Magnetic moments of V5Cd2C3 (R-3m)

The starting structure is that of Ti5Al2C3 (R-3m), with Ti replaced by V, and Al replaced by Cd.

Method
VASP relaxed the atoms and the lattice in PBE, with PBE PAW potentials (C, V_pv, Cd), a 520 eV cutoff, Gaussian smearing of 0.1 eV and 10×10×10 k-points along the computed cell's own vectors. The spins are collinear and spin–orbit coupling is left out, so no moment has an orbital part. An atom's moment is the part within a sphere round it, so the atoms' moments needn't add up to the cell's.

Computing times, on virtual CPUs of a shared Intel Xeon server
Method | k-points | Work | Runs | Total CPU time
PBE (VASP) | 10×10×10 | 1 cell of 10 atoms, relaxed | 7 | 15 h
A total includes any relaxation, mostly from another method's geometry, and further runs for band edges, spin states, other properties or references, whose cells and meshes can differ.

The PBE formation energy is against the pure elements, each relaxed by the same method, and has no fitted corrections. In a test on known compounds, such values lay typically 0.05 eV per atom from measured enthalpies, and over 0.18 in one case of ten. It doesn't show whether the crystal is stable against other compounds.

Structure
The crystal is trigonal (R-3m). Its 10-atom cell in POSCAR format:
V5Cd2C3
1.0
-1.4942 2.588 0
1.4942 2.588 0
-1.4942 -0.8627 -16.2339
C V Cd
3 5 2
Direct
0.8589 0.2823 0.4234
0.1411 0.7177 0.5766
0 0 0
0.5 0 0.5
0.7878 0.4244 0.6366
0.6882 0.6235 0.9353
0.3118 0.3765 0.0647
0.2122 0.5756 0.3634
0.5955 0.8089 0.2134
0.4045 0.1911 0.7866

Spin moments in μB, in the same order of atoms:
PBE: 0.00 0.00 0.00 0.00 0.00 0.00 0.00 0.00 0.00 0.00

Results
Net spin moment of the 10-atom cell: PBE gives 0.00 μB
Formation energy: PBE gives −0.343 eV/atom
Volume: PBE gives 12.55 Å³ per atom

In PBE the state given has no atom with a moment of 0.1 μB or more, and no gap or one of under 0.1 eV. Its spins started with sizes of 2.5 μB on V. The crystal was first relaxed from a start with parallel spins, and two other patterns of signs were then tried at that geometry. Both ended with much the same moments as the first. An order that wasn't tried may lie lower. The relaxation kept the symmetry of the atoms and their starting spins. Any distortions of under 0.02 Å were then averaged out.